Computed properties of Sr2La2ZnW2O12 (R-3)

This crystal was derived from Ba2La2ZnW2O12 (R-3) by replacing Ba by Sr.

How was it computed?
Structure relaxed by HSE06 in the program VASP. Also run on that structure: OFR2 (VASP). Relaxed separately: r2SCAN (VASP) and the machine-learned potential CHGNet 0.3.0.

Computing times, on virtual CPUs of a shared Intel Xeon server
Method | k-points | One run
HSE06 (VASP) | 2×2×2 | 6.1 min on 16 CPUs
r2SCAN (VASP) | 4×4×4 | 2.9 min on 12 CPUs
OFR2 (VASP) | 4×4×4 | 5.4 min on 4 CPUs
HSE03 (VASP) | 2×2×2 | 4.2 min on 12 CPUs
CHGNet 0.3.0 | n/a | under 1 s on 1 CPU
One run is the wall time to compute the 19-atom cell from scratch, at fixed geometry with those k-points, plus any analysis of its bands, orbitals and charges, which differs between methods. Semilocal runs correct the energies, forces and stresses of HSE06 (VASP) for a coarse k-mesh, and a single run's time leaves them out.

Spin-orbit coupling is left out of the properties listed below, though the crystal holds W. OFR2 is an orbital-free form of r2SCAN, made for metals, which takes the density's Laplacian in place of the kinetic energy density. OFR2 typically makes a semiconductor's gap 1.0 eV too narrow. The HSE06 k-mesh is coarse, which can put its gap about 0.1 eV off.

What does the calculation predict?
Property | Method and value
Band gap (eV) | HSE06 gives 4.77, r2SCAN gives 3.60, OFR2 gives 3.31
Formation energy (eV/atom) | HSE06 gives −2.813, r2SCAN gives −3.010
Volume per atom (Å³) | HSE06 gives 12.97, r2SCAN gives 12.95, CHGNet 0.3.0 gives 13.49
Bulk modulus (GPa) | CHGNet 0.3.0 gives 86

In HSE06 the gap is nearly direct; the valence edge is mainly O p.

What is known of its stability?
At 0 K, CHGNet 0.3.0 finds no imaginary vibration in a supercell of 76 atoms.

Where are the atoms?
The crystal is trigonal (R-3). Its primitive cell in extended XYZ format, in Å:
19
Lattice="2.8215 4.8869 0 -2.8215 4.8869 0 0 -3.2579 8.9343" pbc="T T T"
O -0.365 1.668 5.724
O 0.365 4.848 3.21
O -1.194 4.369 5.724
O 1.194 2.147 3.21
O 1.559 3.737 5.724
O -1.559 2.779 3.21
O -0.409 1.775 1.061
O 0.409 4.741 7.873
O -1.08 4.354 1.061
O 1.08 2.162 7.873
O 1.489 3.645 1.061
O -1.489 2.871 7.873
Zn 0 0 0
Sr 0 6.516 5.23
Sr 0 0 3.705
La 0 6.516 1.109
La 0 0 7.825
W 0 3.258 6.597
W 0 3.258 2.338

Sr has 6 O at 2.51 to 2.64 Å; Zn has 6 O at 2.11 Å; W has 6 O at 1.85 to 2.00 Å.